Relaxed structures: VMnAl2

In VMnAl2, a fraction x of the V atoms was replaced by Nb. Every composition used one cell of 12 atoms with 3 of these sites, and the atoms and the lattice relaxed.

VMnAl2 (Imm2), relaxed in HSE06 (our DFT code):
{"group": "Imm2", "cell": {"a": 4.13, "b": 4.137, "c": 5.845}, "sites": [["Al", "2a", 0, 0, 0.4998], ["Al", "2b", 0, 0.5, 0.2502], ["Mn", "2b", 0, 0.5, 0.7493], ["V", "2a", 0, 0, 0.0007]]}

VMnAl2 (Imm2), relaxed in PBEsol (our DFT code):
{"group": "Imm2", "cell": {"a": 4.145, "b": 4.146, "c": 5.863}, "sites": [["Al", "2a", 0, 0, 0.5], ["Al", "2b", 0, 0.5, 0.75], ["Mn", "2b", 0, 0.5, 0.25], ["V", "2a", 0, 0, 0]]}

VMnAl2 (Imm2), relaxed in r2SCAN (our DFT code):
{"group": "Imm2", "cell": {"a": 4.155, "b": 4.156, "c": 5.878}, "sites": [["Al", "2a", 0, 0, 0.5], ["Al", "2b", 0, 0.5, 0.25], ["Mn", "2b", 0, 0.5, 0.7499], ["V", "2a", 0, 0, 0.0001]]}

VMnAl2 (Imm2), relaxed in LDA (VASP):
{"group": "Imm2", "cell": {"a": 4.113, "b": 4.114, "c": 5.818}, "sites": [["Al", "2a", 0, 0, 0.5], ["Al", "2b", 0, 0.5, 0.75], ["Mn", "2b", 0, 0.5, 0.2501], ["V", "2a", 0, 0, 0.9999]]}

VMnAl2 (Imm2), relaxed in SCAN+rVV10 (VASP):
{"group": "Imm2", "cell": {"a": 4.14, "b": 4.144, "c": 5.858}, "sites": [["Al", "2a", 0, 0, 0.5], ["Al", "2b", 0, 0.5, 0.2502], ["Mn", "2b", 0, 0.5, 0.7497], ["V", "2a", 0, 0, 0.0002]]}

NbV2Mn3Al6 (Imm2), relaxed in PBEsol (our DFT code):
{"group": "Imm2", "cell": {"a": 4.19, "b": 12.565, "c": 5.95}, "sites": [["Al", "2a", 0, 0, 0.4968], ["Al", "2b", 0, 0.5, 0.2317], ["Al", "4d", 0, 0.1722, 0.2587], ["Al", "4d", 0, 0.3367, 0.5023], ["Mn", "2b", 0, 0.5, 0.7615], ["Mn", "4d", 0, 0.1702, 0.7449], ["Nb", "2a", 0, 0, 0.0015], ["V", "4d", 0, 0.3317, 0.9984]]}

NbV2Mn3Al6 (Imm2), relaxed in r2SCAN (our DFT code):
{"group": "Imm2", "cell": {"a": 4.202, "b": 12.603, "c": 5.966}, "sites": [["Al", "2a", 0, 0, 0.503], ["Al", "2b", 0, 0.5, 0.768], ["Al", "4d", 0, 0.1721, 0.7415], ["Al", "4d", 0, 0.3363, 0.4979], ["Mn", "2b", 0, 0.5, 0.2386], ["Mn", "4d", 0, 0.1702, 0.2552], ["Nb", "2a", 0, 0, 0.9985], ["V", "4d", 0, 0.3317, 0.0014]]}

NbV2Mn3Al6 (Imm2), relaxed in LDA (VASP):
{"group": "Imm2", "cell": {"a": 4.161, "b": 12.475, "c": 5.911}, "sites": [["Al", "2a", 0, 0, 0.4967], ["Al", "2b", 0, 0.5, 0.2308], ["Al", "4d", 0, 0.1725, 0.2591], ["Al", "4d", 0, 0.3368, 0.5024], ["Mn", "2b", 0, 0.5, 0.7626], ["Mn", "4d", 0, 0.1706, 0.7444], ["Nb", "2a", 0, 0, 0.0015], ["V", "4d", 0, 0.3316, 0.9983]]}

NbV2Mn3Al6 (Imm2), relaxed in SCAN+rVV10 (VASP):
{"group": "Imm2", "cell": {"a": 4.187, "b": 12.59, "c": 5.938}, "sites": [["Al", "2a", 0, 0, 0.5035], ["Al", "2b", 0, 0.5, 0.7668], ["Al", "4d", 0, 0.1727, 0.7417], ["Al", "4d", 0, 0.3363, 0.4977], ["Mn", "2b", 0, 0.5, 0.2392], ["Mn", "4d", 0, 0.1694, 0.2562], ["Nb", "2a", 0, 0, 0.9978], ["V", "4d", 0, 0.333, 0.0009]]}

NbV2Mn3Al6 (Imm2), relaxed in HISS (our DFT code):
{"group": "Imm2", "cell": {"a": 4.157, "b": 12.5, "c": 5.921}, "sites": [["Al", "2a", 0, 0, 0.4963], ["Al", "2b", 0, 0.5, 0.2309], ["Al", "4d", 0, 0.1724, 0.2594], ["Al", "4d", 0, 0.3363, 0.5019], ["Mn", "2b", 0, 0.5, 0.7612], ["Mn", "4d", 0, 0.1703, 0.7433], ["Nb", "2a", 0, 0, 0.0023], ["V", "4d", 0, 0.3316, 0]]}

Nb2VMn3Al6 (Imm2), relaxed in PBEsol (our DFT code):
{"group": "Imm2", "cell": {"a": 4.236, "b": 12.7, "c": 6.016}, "sites": [["Al", "2a", 0, 0, 0.5049], ["Al", "2b", 0, 0.5, 0.2701], ["Al", "4d", 0, 0.1594, 0.2389], ["Al", "4d", 0, 0.3289, 0.4985], ["Mn", "2b", 0, 0.5, 0.7378], ["Mn", "4d", 0, 0.1623, 0.7575], ["Nb", "4d", 0, 0.335, 0.0013], ["V", "2a", 0, 0, 0.9949]]}

Nb2VMn3Al6 (Imm2), relaxed in r2SCAN (our DFT code):
{"group": "Imm2", "cell": {"a": 4.249, "b": 12.743, "c": 6.034}, "sites": [["Al", "2a", 0, 0, 0.7305], ["Al", "2b", 0, 0.5, 0.4956], ["Al", "4d", 0, 0.1705, 0.5014], ["Al", "4d", 0, 0.3404, 0.7608], ["Mn", "2a", 0, 0, 0.2622], ["Mn", "4d", 0, 0.3377, 0.2427], ["Nb", "4d", 0, 0.1651, 0.9986], ["V", "2b", 0, 0.5, 0.0049]]}

Nb2VMn3Al6 (Imm2), relaxed in HISS (our DFT code):
{"group": "Imm2", "cell": {"a": 4.212, "b": 12.638, "c": 6.0}, "sites": [["Al", "2a", 0, 0, 0.7293], ["Al", "2b", 0, 0.5, 0.4956], ["Al", "4d", 0, 0.1705, 0.5014], ["Al", "4d", 0, 0.3408, 0.7613], ["Mn", "2a", 0, 0, 0.2631], ["Mn", "4d", 0, 0.3379, 0.2426], ["Nb", "4d", 0, 0.165, 0.9984], ["V", "2b", 0, 0.5, 0.0044]]}

NbMnAl2 (Imm2), relaxed in HSE06 (our DFT code):
{"group": "Imm2", "cell": {"a": 4.279, "b": 4.283, "c": 6.053}, "sites": [["Al", "2a", 0, 0, 0.4999], ["Al", "2b", 0, 0.5, 0.2501], ["Mn", "2b", 0, 0.5, 0.7496], ["Nb", "2a", 0, 0, 0.0004]]}

NbMnAl2 (Imm2), relaxed in PBEsol (our DFT code):
{"group": "Imm2", "cell": {"a": 4.283, "b": 4.284, "c": 6.057}, "sites": [["Al", "2a", 0, 0, 0.5], ["Al", "2b", 0, 0.5, 0.2501], ["Mn", "2b", 0, 0.5, 0.7499], ["Nb", "2a", 0, 0, 0.0001]]}

NbMnAl2 (Imm2), relaxed in r2SCAN (our DFT code):
{"group": "Imm2", "cell": {"a": 4.298, "b": 4.299, "c": 6.077}, "sites": [["Al", "2a", 0, 0, 0.5], ["Al", "2b", 0, 0.5, 0.2501], ["Mn", "2b", 0, 0.5, 0.7498], ["Nb", "2a", 0, 0, 0.0001]]}

NbMnAl2 (Imm2), relaxed in LDA (VASP):
{"group": "Imm2", "cell": {"a": 4.26, "b": 4.261, "c": 6.024}, "sites": [["Al", "2a", 0, 0, 0.5], ["Al", "2b", 0, 0.5, 0.2501], ["Mn", "2b", 0, 0.5, 0.7499], ["Nb", "2a", 0, 0, 0.0001]]}

NbMnAl2 (Imm2), relaxed in SCAN+rVV10 (VASP):
{"group": "Imm2", "cell": {"a": 4.285, "b": 4.29, "c": 6.058}, "sites": [["Al", "2a", 0, 0, 0.5001], ["Al", "2b", 0, 0.5, 0.7499], ["Mn", "2b", 0, 0.5, 0.2503], ["Nb", "2a", 0, 0, 0.9997]]}
